Relaxed structures: CaCoSi2O6

In CaCoSi2O6, a fraction x of the Co atoms was replaced by Zn. Every composition used one cell of 20 atoms with 2 of these sites, and the atoms and the lattice relaxed.

CaZnSi2O6 (C2/c), relaxed in PBEsol (Quantum ESPRESSO):
{"group": "C2/c", "cell": {"a": 9.824, "b": 8.928, "c": 5.259, "beta": 105.98}, "sites": [["Ca", "4e", 0, 0.2993, 0.25], ["O", "8f", 0.1155, 0.0897, 0.144], ["O", "8f", 0.1394, 0.2492, 0.6743], ["O", "8f", 0.1488, 0.4803, 0.0053], ["Si", "8f", 0.2136, 0.4066, 0.7698], ["Zn", "4e", 0, 0.0944, 0.75]]}
